Relaxed structures: MnFeB8

Shear strain was applied to MnFeB8 between [100] and [010]. The strain is the decrease of the right angle between them, in hundredths of a radian. Indices refer to the conventional cell of the ordered crystal (P2/m). Only the atoms relaxed in the strained cells.

MnFeB8 (P2/m), +0.75% shear strain between [100] and [010], spin-polarized, relaxed in PBE:
{"group": "P-1", "cell": {"a": 2.983, "b": 4.559, "c": 5.307, "alpha": 89.93, "beta": 90.0, "gamma": 89.57}, "sites": [["B", "2i", 0.0001, 0.1634, 0.6298], ["B", "2i", 0.0009, 0.2413, 0.314], ["B", "2i", 0.4994, 0.2571, 0.8159], ["B", "2i", 0.4998, 0.6653, 0.8698], ["Fe", "1a", 0, 0, 0], ["Mn", "1h", 0.5, 0.5, 0.5]]}

MnFeB8 (P2/m), +1.5% shear strain between [100] and [010], spin-polarized, relaxed in PBE:
{"group": "P-1", "cell": {"a": 2.983, "b": 4.559, "c": 5.307, "alpha": 89.93, "beta": 90.0, "gamma": 89.14}, "sites": [["B", "2i", 0.0002, 0.1633, 0.6298], ["B", "2i", 0.0018, 0.2414, 0.314], ["B", "2i", 0.4987, 0.2571, 0.8159], ["B", "2i", 0.4996, 0.6653, 0.8698], ["Fe", "1a", 0, 0, 0], ["Mn", "1h", 0.5, 0.5, 0.5]]}

MnFeB8 (P2/m), +2.25% shear strain between [100] and [010], spin-polarized, relaxed in PBE:
{"group": "P-1", "cell": {"a": 2.983, "b": 4.559, "c": 5.307, "alpha": 89.93, "beta": 90.0, "gamma": 88.71}, "sites": [["B", "2i", 0.0003, 0.1632, 0.6297], ["B", "2i", 0.0027, 0.2414, 0.314], ["B", "2i", 0.4981, 0.257, 0.8158], ["B", "2i", 0.4994, 0.6651, 0.8699], ["Fe", "1a", 0, 0, 0], ["Mn", "1h", 0.5, 0.5, 0.5]]}
